Magnetic moments of Ag3FeP2O8 (C2/m)

The starting structure is that of Ag3InP2O8 (C2/m), with In replaced by Fe.

Method
VASP relaxed the atoms and the lattice in PBE+U, with PBE PAW potentials (O, P, Fe_pv, Ag), a 520 eV cutoff, Gaussian smearing of 0.05 eV, U = 5.3 eV on Fe d and 4×3×4 k-points along the computed cell's own vectors. r2SCAN was run once at that geometry, with no U, from the same starting spins. The spins are collinear and spin–orbit coupling is left out, so no moment has an orbital part. An atom's moment is the part within a sphere round it, so the atoms' moments needn't add up to the cell's. In a test, such moments on V to Ni lay typically 0.2 to 0.4 μB from measured ordered moments. In a test, a search of spin orders like the one below ended with antiparallel spins for three in four known antiferromagnets, and with parallel ones for seven in eight ferromagnets.

Computing times, on virtual CPUs of a shared server
Method | k-points | Work | Runs | Total CPU time
PBE+U (VASP) | 4×3×4 | 1 cell of 28 atoms, relaxed | 7 | 3.5 h
r2SCAN (VASP) | 4×3×4 | 1 cell of 28 atoms, fixed geometry | 1 | 82 min
A total includes any relaxation, mostly from another method's geometry, and further runs for band edges, spin states, other properties or references, whose cells and meshes can differ.

A machine-learned potential finds that the relaxed structure, once disturbed, distorts and gains about 14 meV per atom or more. The PBE+U formation energy is against the pure elements, each relaxed by the same method but with no U on Fe. It includes the fitted corrections of Wang et al. (2021) that the Materials Project uses: −0.687 eV for each O and −2.256 eV for each Fe. In a test on known compounds, such values lay typically 0.05 eV per atom from measured enthalpies, and over 0.18 in one case of ten. It doesn't show whether the crystal is stable against other compounds.

Structure
The crystal is monoclinic (C2/m). Its 28-atom cell in JSON:
{"lattice_angstrom": [[0.0, -5.4132, 0.0], [8.6771, 0.0, -0.1508], [3.6782, 2.7066, 7.4568]], "species": ["O", "O", "O", "O", "O", "O", "O", "O", "O", "O", "O", "O", "O", "O", "O", "O", "P", "P", "P", "P", "Fe", "Fe", "Ag", "Ag", "Ag", "Ag", "Ag", "Ag"], "fractional": [[0.3026, 0.941, 0.6052], [0.0314, 0.7524, 0.0627], [0.1733, 0.0327, 0.8121], [0.8612, 0.4673, 0.1879], [0.4686, 0.7476, 0.9373], [0.6388, 0.0327, 0.8121], [0.3267, 0.4673, 0.1879], [0.1974, 0.559, 0.3948], [0.8026, 0.441, 0.6052], [0.5314, 0.2524, 0.0627], [0.6733, 0.5327, 0.8121], [0.3612, 0.9673, 0.1879], [0.9686, 0.2476, 0.9373], [0.1388, 0.5327, 0.8121], [0.8267, 0.9673, 0.1879], [0.6974, 0.059, 0.3948], [0.1012, 0.5678, 0.2023], [0.3988, 0.9322, 0.7977], [0.6012, 0.0678, 0.2023], [0.8988, 0.4322, 0.7977], [0.0, 0.0, 0.0], [0.5, 0.5, 0.0], [0.1771, 0.1906, 0.3541], [0.3229, 0.3094, 0.6459], [0.25, 0.75, 0.5], [0.6771, 0.6906, 0.3541], [0.8229, 0.8094, 0.6459], [0.75, 0.25, 0.5]]}

Spin moments in μB, in the same order of atoms:
PBE+U: 0.01 0.07 0.06 −0.06 −0.07 0.06 −0.06 −0.01 −0.01 −0.07 −0.06 0.06 0.07 −0.06 0.06 0.01 0.00 0.00 0.00 0.00 4.37 −4.37 0.00 0.00 0.00 0.00 0.00 0.00
r2SCAN: 0.01 0.09 0.08 −0.08 −0.09 0.08 −0.08 −0.01 −0.01 −0.09 −0.08 0.08 0.09 −0.08 0.08 0.01 0.00 0.00 0.00 0.00 4.21 −4.21 0.00 0.00 0.00 0.00 0.00 0.00

Results
Property | Method and value
Net spin moment of the 28-atom cell | PBE+U gives 0.00 μB, r2SCAN gives 0.00 μB
Formation energy | PBE+U gives −1.808 eV/atom
Volume | PBE+U gives 12.62 Å³ per atom

In PBE+U the state given has antiparallel spins that cancel, and a gap at the computed k-points. Its spins started with sizes of 5 μB on Fe. The cell was doubled to hold this order. The crystal was first relaxed from a start with parallel spins, and two other patterns of signs were then tried at that geometry. The lower lay 5 meV per atom of Fe below the first state, so it was relaxed in its turn and is the one given. The first had parallel spins, with a net moment of 10.00 μB for this cell. So small a difference leaves the true order open. The relaxation kept the symmetry of the atoms and their starting spins. Any distortions of under 0.02 Å were then averaged out.